Crystal record: Ag2PdSnF8 (P-1)

The starting structure is a calculated one from the Alexandria database (agm004909719).

Method
The geometry is from r2SCAN (VASP, 520 eV cutoff) under symmetry constraints. Single-point runs followed with the hybrid HSE06 (VASP) and the hybrid HSEsol (VASP). Values from PBEsol (GPAW) follow a separate relaxation.

Computing times, on virtual CPUs of a shared Intel Xeon server
Method | k-points | One run
r2SCAN (VASP) | 5×5×4 | not given
r2SCAN (GPAW) | 5×5×4 | 5.7 min on 8 CPUs
PBEsol (GPAW) | 5×5×4 | 2.5 min on 6 CPUs
HSE06 (VASP) | 3×3×2 | not given
HSEsol (VASP) | 3×3×2 | not given
One run is the wall time to compute the 12-atom cell from scratch, at fixed geometry with those k-points, plus any analysis of its bands, orbitals and charges, which differs between methods.

HSEsol is HSE06's screened hybrid on PBEsol in place of PBE.

Properties
Property | Method and value
Band gap (eV) | r2SCAN gives 1.24, HSE06 gives 2.86, PBEsol gives 0.86, HSEsol gives 2.75
Formation energy (eV/atom) | r2SCAN gives −1.857, PBEsol gives −1.577
Volume per atom (Å³) | r2SCAN gives 15.07, PBEsol gives 15.30
Bulk modulus (GPa) | PBEsol gives 27
Shear modulus (GPa) | PBEsol gives 8
Debye temperature from elasticity (K) | PBEsol gives 165
Highest TO phonon at Γ (cm⁻¹) | PBEsol gives 564

In r2SCAN the gap is nearly direct; the valence edge is mainly Ag d, F p and Pd d; the conduction edge is mainly Pd d.

Stability
At 0 K, PBEsol finds no imaginary vibration at the zone centre. The machine-learned potential SevenNet-0 relaxes the crystal into a higher symmetry, or very nearly so.

Structure
Triclinic, P-1 (No. 2), with a = 4.819 Å, b = 5.245 Å, c = 7.209 Å, α = 84.9°, β = 88.1°, γ = 85.4°
F 2i (0.137, 0.127, 0.738), 2i (0.118, 0.299, 0.344), 2i (0.313, 0.738, 0.013), 2i (0.645, 0.204, 0.540)
Pd 1a (0, 0, 0)
Ag 2i (0.568, 0.487, 0.248)
Sn 1b (0, 0, 1/2)

Ag has 7 F at 2.34 to 2.84 Å; Sn has 6 F at 1.96 to 2.05 Å; Pd has 4 F at 1.96 to 2.05 Å.